Orthorhombic CaAl2S4 from first principles

CaAl2S4 was derived from CaGa2S4 (Cccm) by replacing Ga by Al.

How was it computed?
Structure relaxed by r2SCAN in our DFT code. Also run on that structure: the hybrid HSE06 (VASP).

Computing times, on virtual CPUs of a shared AMD EPYC server
Method | k-points | One run
r2SCAN (our DFT code) | 5×5×3 | 46 s on 1 CPU
r2SCAN+D3(BJ)-ATM (our DFT code) | 5×5×3 | 26 s on 1 CPU
HSE06 (VASP) | 3×3×2 | not given
DD-RSH-CAM (our DFT code) | 3×3×2 | 86 s on 1 CPU
One run is the wall time to compute the 14-atom cell from scratch, at fixed geometry with those k-points, plus any analysis of its bands, orbitals and charges, which differs between methods. One run of DD-RSH-CAM (our DFT code) leaves out the run for its permittivity.

The formation energy's elemental references include the S8 molecule. For the thermal conductivity, force constants were fitted to randomly displaced supercells, with k-meshes of their own, for the phonons' Boltzmann equation with three-phonon, four-phonon and isotope scattering. The crystal is perfect, ordered and at its 0 K volume, and conduction and scattering by electrons are left out. With r2SCAN or PBEsol, half of about 90 measured crystals came within a fifth and nine in ten within a factor of 2, not counting the softest and most anharmonic, for which no value is given. Heat that tunnels between modes is added, by Wigner's formula. A learned potential lacks long-range dipole forces, and is typically 10 to 25% from DFT.

Where are the atoms?
The crystal is orthorhombic (Cccm). Its primitive cell in extended XYZ format, in Å:
14
Lattice="2.9697 -5.0925 0 2.9697 5.0925 0 0 0 10.1911" pbc="T T T"
S 1.485 2.546 1.705
S 1.485 2.546 8.486
S 1.485 -2.546 3.39
S 1.485 -2.546 6.801
S 1.366 -0.853 0
S 4.573 0.853 0
S 1.366 0.853 5.096
S 4.573 -0.853 5.096
Ca 0 0 2.548
Ca 0 0 7.643
Al 2.977 -2.413 0
Al 2.962 2.413 0
Al 2.977 2.413 5.096
Al 2.962 -2.413 5.096

What does the calculation predict?
Property | r2SCAN | HSE06
Band gap (eV) | 4.11 | 4.86
Formation energy (eV/atom) | −1.649 | n/a
Volume per atom (Å³) | 22.02 | n/a
Mean lattice thermal conductivity at 300 K (W/(m K)) | 3.50 | n/a

In r2SCAN the valence edge is mainly S p; the conduction edge is mainly Ca d.

What is known of its stability?
At 0 K, r2SCAN finds no imaginary vibration at the zone centre.